Relaxed structures: Ti4WCo3

Films of Ti4WCo3 with (110) faces were cut to different thicknesses. Each has the bulk's composition, and bare surfaces. The in-plane lattice was held at the bulk's, and all atoms relaxed.

Ti4WCo3 (P4/mmm), relaxed in r2SCAN+rVV10:
{"group": "P4/mmm", "cell": {"a": 3.026, "c": 11.846}, "sites": [["Co", "1d", 0.5, 0.5, 0.5], ["Co", "2h", 0.5, 0.5, 0.2646], ["Ti", "2g", 0, 0, 0.1348], ["Ti", "2g", 0, 0, 0.3794], ["W", "1c", 0.5, 0.5, 0]]}

The (110) surface of Ti4WCo3 (P4/mmm), 4.3 Å film, relaxed in r2SCAN:
16
Lattice="11.8777 0 0 0 4.2915 0 0 0 15.1339" pbc="T T F"
Ti 1.755 2.146 6.369
Ti 10.123 2.146 6.369
Ti 4.522 2.146 6.495
Ti 7.356 2.146 6.495
Co 3.054 0 6.789
Co 5.939 0 6.769
Co 8.824 0 6.789
W 0 0 6.877
W 0 2.146 8.256
Co 3.054 2.146 8.345
Co 8.824 2.146 8.345
Co 5.939 2.146 8.365
Ti 4.522 0 8.639
Ti 7.356 0 8.639
Ti 1.755 0 8.765
Ti 10.123 0 8.765

The (110) surface of Ti4WCo3 (P4/mmm), 4.3 Å film, relaxed in PBEsol:
16
Lattice="11.7775 0 0 0 4.267 0 0 0 15.1339" pbc="T T F"
Ti 1.72 2.133 6.367
Ti 10.058 2.133 6.367
Ti 4.479 2.133 6.503
Ti 7.298 2.133 6.503
Co 3.01 0 6.793
Co 5.889 0 6.777
Co 8.768 0 6.793
W 0 0 6.869
W 0 2.133 8.265
Co 3.01 2.133 8.341
Co 8.768 2.133 8.341
Co 5.889 2.133 8.357
Ti 4.479 0 8.631
Ti 7.298 0 8.631
Ti 1.72 0 8.767
Ti 10.058 0 8.767

The (110) surface of Ti4WCo3 (P4/mmm), 4.3 Å film, relaxed in r2SCAN+rVV10:
16
Lattice="11.8442 0 0 0 4.2801 0 0 0 15.1339" pbc="T T F"
Ti 1.747 2.14 6.363
Ti 10.097 2.14 6.363
Ti 4.509 2.14 6.49
Ti 7.335 2.14 6.49
Co 3.042 0 6.79
Co 5.922 0 6.771
Co 8.802 0 6.79
W 0 0 6.875
W 0 2.14 8.258
Co 3.042 2.14 8.344
Co 8.802 2.14 8.344
Co 5.922 2.14 8.363
Ti 4.509 0 8.643
Ti 7.335 0 8.643
Ti 1.747 0 8.771
Ti 10.097 0 8.771

The (110) surface of Ti4WCo3 (P4/mmm), 6.4 Å film, relaxed in r2SCAN:
24
Lattice="11.8777 0 0 0 4.2915 0 0 0 17.2677" pbc="T T F"
W 0 0 6.415
Ti 1.578 2.146 6.481
Ti 4.482 2.146 6.506
Ti 7.395 2.146 6.506
Ti 10.3 2.146 6.481
Co 3.052 0 6.735
Co 8.826 0 6.735
Co 5.939 0 6.76
Ti 1.565 0 8.634
Ti 4.491 0 8.634
Ti 7.387 0 8.634
Ti 10.313 0 8.634
W 0 2.146 8.634
Co 3.121 2.146 8.634
Co 5.939 2.146 8.634
Co 8.756 2.146 8.634
Co 3.052 0 10.533
Co 5.939 0 10.508
Co 8.826 0 10.533
Ti 1.578 2.146 10.787
Ti 4.482 2.146 10.761
Ti 7.395 2.146 10.761
Ti 10.3 2.146 10.787
W 0 0 10.853

The (110) surface of Ti4WCo3 (P4/mmm), 6.4 Å film, relaxed in PBEsol:
24
Lattice="11.7775 0 0 0 4.267 0 0 0 17.2677" pbc="T T F"
W 0 0 6.457
Ti 1.558 2.133 6.487
Ti 4.442 2.133 6.528
Ti 7.336 2.133 6.528
Ti 10.22 2.133 6.487
Co 3.027 0 6.735
Co 8.751 0 6.735
Co 5.889 0 6.758
Ti 1.562 0 8.634
Ti 4.456 0 8.634
Ti 7.322 0 8.634
Ti 10.216 0 8.634
W 0 2.133 8.634
Co 3.098 2.133 8.634
Co 5.889 2.133 8.634
Co 8.68 2.133 8.634
Co 3.027 0 10.532
Co 5.889 0 10.51
Co 8.751 0 10.532
Ti 4.442 2.133 10.74
Ti 7.336 2.133 10.74
W 0 0 10.811
Ti 1.558 2.133 10.781
Ti 10.22 2.133 10.781

The (110) surface of Ti4WCo3 (P4/mmm), 6.4 Å film, relaxed in r2SCAN+rVV10:
24
Lattice="11.8442 0 0 0 4.2801 0 0 0 17.2677" pbc="T T F"
W 0 0 6.42
Ti 1.575 2.14 6.48
Ti 4.47 2.14 6.504
Ti 7.374 2.14 6.504
Ti 10.27 2.14 6.48
Co 3.043 0 6.737
Co 8.802 0 6.737
Co 5.922 0 6.762
Ti 1.562 0 8.634
Ti 4.479 0 8.634
Ti 7.366 0 8.634
Ti 10.282 0 8.634
W 0 2.14 8.634
Co 3.11 2.14 8.634
Co 5.922 2.14 8.634
Co 8.734 2.14 8.634
Co 3.043 0 10.531
Co 5.922 0 10.506
Co 8.802 0 10.531
W 0 0 10.848
Ti 1.575 2.14 10.787
Ti 4.47 2.14 10.763
Ti 7.374 2.14 10.763
Ti 10.27 2.14 10.787

The (110) surface of Ti4WCo3 (P4/mmm), 8.5 Å film, relaxed in r2SCAN:
32
Lattice="11.8777 0 0 0 4.2915 0 0 0 19.4016" pbc="T T F"
W 0 0 6.4
Ti 1.585 2.146 6.45
Ti 4.488 2.146 6.522
Ti 7.39 2.146 6.522
Ti 10.292 2.146 6.45
Co 3.085 0 6.755
Co 5.939 0 6.808
Co 8.793 0 6.755
Ti 1.56 0 8.591
Ti 4.477 0 8.649
Ti 7.401 0 8.649
Ti 10.318 0 8.591
W 0 2.146 8.59
Co 3.11 2.146 8.595
Co 5.939 2.146 8.626
Co 8.767 2.146 8.595
W 0 0 10.812
Co 3.11 0 10.807
Co 5.939 0 10.776
Co 8.767 0 10.807
Ti 1.56 2.146 10.81
Ti 4.477 2.146 10.753
Ti 7.401 2.146 10.753
Ti 10.318 2.146 10.81
Co 3.085 2.146 12.647
Co 5.939 2.146 12.593
Co 8.793 2.146 12.647
Ti 4.488 0 12.879
Ti 7.39 0 12.879
Ti 1.585 0 12.951
Ti 10.292 0 12.951
W 0 2.146 13.001

The (110) surface of Ti4WCo3 (P4/mmm), 8.5 Å film, relaxed in PBEsol:
32
Lattice="11.7775 0 0 0 4.267 0 0 0 19.4016" pbc="T T F"
W 0 0 6.457
Ti 1.567 2.133 6.465
Ti 4.449 2.133 6.547
Ti 7.329 2.133 6.547
Ti 10.211 2.133 6.465
Co 3.058 0 6.762
Co 5.889 0 6.812
Co 8.719 0 6.762
Ti 1.555 0 8.604
Ti 10.222 0 8.604
W 0 2.133 8.598
Co 3.08 2.133 8.59
Co 5.889 2.133 8.614
Co 8.698 2.133 8.59
Ti 4.442 0 8.659
Ti 7.336 0 8.659
Ti 4.442 2.133 10.742
Ti 7.336 2.133 10.742
W 0 0 10.803
Co 3.08 0 10.811
Co 5.889 0 10.787
Co 8.698 0 10.811
Ti 1.555 2.133 10.797
Ti 10.222 2.133 10.797
Co 3.058 2.133 12.639
Co 5.889 2.133 12.589
Co 8.719 2.133 12.639
Ti 1.567 0 12.937
Ti 4.449 0 12.855
Ti 7.329 0 12.855
Ti 10.211 0 12.937
W 0 2.133 12.945

The (110) surface of Ti4WCo3 (P4/mmm), 8.5 Å film, relaxed in r2SCAN+rVV10:
32
Lattice="11.8442 0 0 0 4.2801 0 0 0 19.4016" pbc="T T F"
W 0 0 6.41
Ti 1.582 2.14 6.452
Ti 4.476 2.14 6.521
Ti 7.368 2.14 6.521
Ti 10.262 2.14 6.452
Co 3.075 0 6.76
Co 5.922 0 6.811
Co 8.77 0 6.76
Ti 1.559 0 8.598
Ti 10.286 0 8.598
W 0 2.14 8.591
Co 3.099 2.14 8.601
Co 5.922 2.14 8.627
Co 8.745 2.14 8.601
Ti 4.466 0 8.652
Ti 7.378 0 8.652
Ti 4.466 2.14 10.749
Ti 7.378 2.14 10.749
W 0 0 10.81
Co 3.099 0 10.801
Co 5.922 0 10.774
Co 8.745 0 10.801
Ti 1.559 2.14 10.804
Ti 10.286 2.14 10.804
Co 3.075 2.14 12.642
Co 5.922 2.14 12.59
Co 8.77 2.14 12.642
Ti 1.582 0 12.95
Ti 4.476 0 12.88
Ti 7.368 0 12.88
Ti 10.262 0 12.95
W 0 2.14 12.991

The (110) surface of Ti4WCo3 (P4/mmm), 10.7 Å film, relaxed in r2SCAN:
40
Lattice="11.8777 0 0 0 4.2915 0 0 0 21.5354" pbc="T T F"
W 0 0 6.383
Ti 1.59 2.146 6.431
Ti 10.287 2.146 6.431
Ti 4.492 2.146 6.528
Ti 7.386 2.146 6.528
Co 3.099 0 6.754
Co 5.939 0 6.815
Co 8.779 0 6.754
Ti 1.561 0 8.584
Ti 10.317 0 8.584
W 0 2.146 8.554
Co 3.125 2.146 8.627
Co 8.752 2.146 8.627
Ti 4.482 0 8.654
Ti 7.396 0 8.654
Co 5.939 2.146 8.669
W 0 0 10.768
Co 3.092 0 10.768
Co 5.939 0 10.768
Co 8.786 0 10.768
Ti 1.565 2.146 10.768
Ti 4.475 2.146 10.768
Ti 7.403 2.146 10.768
Ti 10.313 2.146 10.768
Ti 4.482 0 12.882
Ti 7.396 0 12.882
Co 3.125 2.146 12.908
Co 5.939 2.146 12.867
Co 8.752 2.146 12.908
Ti 1.561 0 12.951
Ti 10.317 0 12.951
W 0 2.146 12.981
Co 5.939 0 14.721
Co 3.099 0 14.781
Co 8.779 0 14.781
Ti 4.492 2.146 15.008
Ti 7.386 2.146 15.008
Ti 1.59 2.146 15.104
Ti 10.287 2.146 15.104
W 0 0 15.152

The (110) surface of Ti4WCo3 (P4/mmm), 10.7 Å film, relaxed in PBEsol:
40
Lattice="11.7775 0 0 0 4.267 0 0 0 21.5354" pbc="T T F"
W 0 0 6.443
Ti 1.573 2.133 6.458
Ti 10.205 2.133 6.458
Ti 4.453 2.133 6.562
Ti 7.325 2.133 6.562
Co 3.066 0 6.769
Co 5.889 0 6.826
Co 8.712 0 6.769
Ti 1.554 0 8.604
Ti 10.224 0 8.604
W 0 2.133 8.574
Co 3.093 2.133 8.626
Co 8.684 2.133 8.626
Ti 4.445 0 8.672
Ti 7.332 0 8.672
Co 5.889 2.133 8.663
W 0 0 10.768
Co 3.057 0 10.768
Co 5.889 0 10.768
Co 8.72 0 10.768
Ti 1.558 2.133 10.768
Ti 4.44 2.133 10.768
Ti 7.338 2.133 10.768
Ti 10.219 2.133 10.768
Ti 1.554 0 12.931
Ti 4.445 0 12.863
Ti 7.332 0 12.863
Ti 10.224 0 12.931
Co 3.093 2.133 12.909
Co 5.889 2.133 12.873
Co 8.684 2.133 12.909
W 0 2.133 12.962
Co 5.889 0 14.709
Co 3.066 0 14.767
Co 8.712 0 14.767
Ti 4.453 2.133 14.974
Ti 7.325 2.133 14.974
W 0 0 15.093
Ti 1.573 2.133 15.078
Ti 10.205 2.133 15.078

The (110) surface of Ti4WCo3 (P4/mmm), 10.7 Å film, relaxed in r2SCAN+rVV10:
40
Lattice="11.8442 0 0 0 4.2801 0 0 0 21.5354" pbc="T T F"
W 0 0 6.397
Ti 1.587 2.14 6.436
Ti 10.257 2.14 6.436
Ti 4.48 2.14 6.529
Ti 7.364 2.14 6.529
Co 3.088 0 6.762
Co 5.922 0 6.821
Co 8.756 0 6.762
Ti 1.56 0 8.592
Ti 10.284 0 8.592
W 0 2.14 8.56
Co 3.114 2.14 8.633
Co 8.73 2.14 8.633
Ti 4.47 0 8.66
Ti 7.374 0 8.66
Co 5.922 2.14 8.672
W 0 0 10.768
Co 3.082 0 10.768
Co 5.922 0 10.768
Co 8.762 0 10.768
Ti 1.563 2.14 10.768
Ti 4.463 2.14 10.768
Ti 7.381 2.14 10.768
Ti 10.282 2.14 10.768
Ti 1.56 0 12.943
Ti 4.47 0 12.876
Ti 7.374 0 12.876
Ti 10.284 0 12.943
Co 3.114 2.14 12.902
Co 5.922 2.14 12.863
Co 8.73 2.14 12.902
W 0 2.14 12.975
Co 5.922 0 14.714
Co 3.088 0 14.774
Co 8.756 0 14.774
Ti 4.48 2.14 15.006
Ti 7.364 2.14 15.006
W 0 0 15.139
Ti 1.587 2.14 15.1
Ti 10.257 2.14 15.1
